Crystal record: TmCo2In7 (I4/mmm)

The starting structure is that of CePt2In7 (I4/mmm), with Ce replaced by Tm, and Pt replaced by Co.

VASP relaxed the atoms and the lattice in PBE, with PBE PAW potentials (Co, In_d, Tm_3), a 520 eV cutoff, Gaussian smearing of 0.1 eV and 6×6×6 k-points along the computed cell's own vectors. The spins are collinear and spin–orbit coupling is left out, so no moment has an orbital part. An atom's moment is the part within a sphere round it, so the atoms' moments needn't add up to the cell's. In a test, a search of spin orders like the one below ended with antiparallel spins for three in four known antiferromagnets, and with parallel ones for seven in eight ferromagnets.

Computing times, on virtual CPUs of a shared server
Method | k-points | Work | Runs | Total CPU time
PBE (VASP) | 6×6×6 | 1 cell of 10 atoms, relaxed | 6 | 20 h
A total includes any relaxation, mostly from another method's geometry, and further runs for band edges, spin states, other properties or references, whose cells and meshes can differ.

The 4f electrons of Tm are frozen in the core, as in Tm³⁺, so no computed moment includes theirs. By Hund's rules the free ion has 7 μB, from spin and orbit together, and a crystal's field can lower that. The PBE formation energy is against the pure elements, each relaxed by the same method, and has no fitted corrections. In a test on known compounds, such values lay typically 0.05 eV per atom from measured enthalpies, and over 0.18 in one case of ten. It doesn't show whether the crystal is stable against other compounds.

The crystal is tetragonal, I4/mmm (No. 139), with a = 4.494 Å, c = 21.555 Å. These and the sites are of the conventional cell, and the computed one has 10 atoms.

Element | Site | Position | Spin moment in PBE, without the 4f electrons of Tm (μB)
Co | 4e | 0, 0, 0.3280 | 0.15
In | 2a | 0, 0, 0 | 0.00
In | 4d | 0, 1/2, 1/4 | 0.00
In | 8g | 0, 1/2, 0.1099 | 0.00
Tm | 2b | 0, 0, 1/2 | 0.01

Net spin moment of the 10-atom cell, without the 4f electrons of Tm: PBE gives 0.33 μB
Formation energy: PBE gives −0.114 eV/atom
Volume: PBE gives 21.77 Å³ per atom

In PBE the state given has parallel spins, and no gap or one of under 0.1 eV. Its spins started with sizes of 2.5 μB on Co. The crystal was first relaxed from a start with parallel spins, and two other patterns of signs were then tried at that geometry. The first state is the one given. The nearest other had no atom with a moment of 0.1 μB or more, with a net moment of 0.00 μB for this cell, and lay 5 meV per atom of Co above it. So small a difference leaves the true order open. The relaxation kept the symmetry of the atoms and their starting spins. Any distortions of under 0.02 Å were then averaged out.